Monoclinic Ru3TiO8 from first principles

Ru3TiO8 was derived from Ru3SnO8 (C2/m; itself made from RuO2 by substitution) by replacing Sn by Ti.

How was it computed?
The geometry is from PBEsol (420 eV cutoff) under symmetry constraints. Values from the machine-learned potential SevenNet-l3i5 and r2SCAN follow a separate relaxation.

Computing times, on virtual CPUs of a shared Intel Xeon (Granite Rapids) server
Method | k-points | One run
PBEsol | 6×6×7 | 97 s on 1 CPU
r2SCAN | 6×6×7 | 98 s on 6 CPUs
SevenNet-l3i5 | n/a | 1.2 s on 1 CPU
One run is the wall time to compute the 12-atom cell from scratch, at fixed geometry with those k-points, plus any analysis of its bands, orbitals and charges, which differs between methods.

The density of states is a broadened average over interpolated bands, and can be 20% or more from the value at the Fermi level itself.

Where are the atoms?
data_Ru3TiO8
_symmetry_space_group_name_H-M 'C2/m'
_symmetry_Int_Tables_number 12
_cell_length_a 9.069
_cell_length_b 6.024
_cell_length_c 4.547
_cell_angle_alpha 90
_cell_angle_beta 90.36
_cell_angle_gamma 90
loop_
_atom_site_label
_atom_site_fract_x
_atom_site_fract_y
_atom_site_fract_z
O1 0.1504 0 0.8042
O2 0.1003 0.2531 0.3009
O3 0.3471 0 0.1974
Ru1 0 0 0.5
Ru2 0.25 0.25 0
Ti1 0 0.5 0.5

What does the calculation predict?
Property | PBEsol | SevenNet-l3i5 | r2SCAN
Formation energy (eV/atom) | −1.554 | −1.461 | −1.663
Volume per atom (Å³) | 10.35 | 10.79 | 10.45
Bulk modulus (GPa) | 270 | 244 | n/a
Density of states within 0.4 eV of E_F (states/eV per atom) | 0.71 | n/a | 0.64
Shear modulus (GPa) | 93 | 69 | n/a
Highest phonon at Γ (cm⁻¹) | 715 | 666 | n/a

It has no band gap in PBEsol, and the states at the Fermi level are mainly Ru d and O p. The tight-binding model GFN1-xTB disagrees on the bulk modulus, giving 157 GPa.

What is known of its stability?
At 0 K, PBEsol finds it unstable, with imaginary vibration at the zone centre (down to 253i cm⁻¹).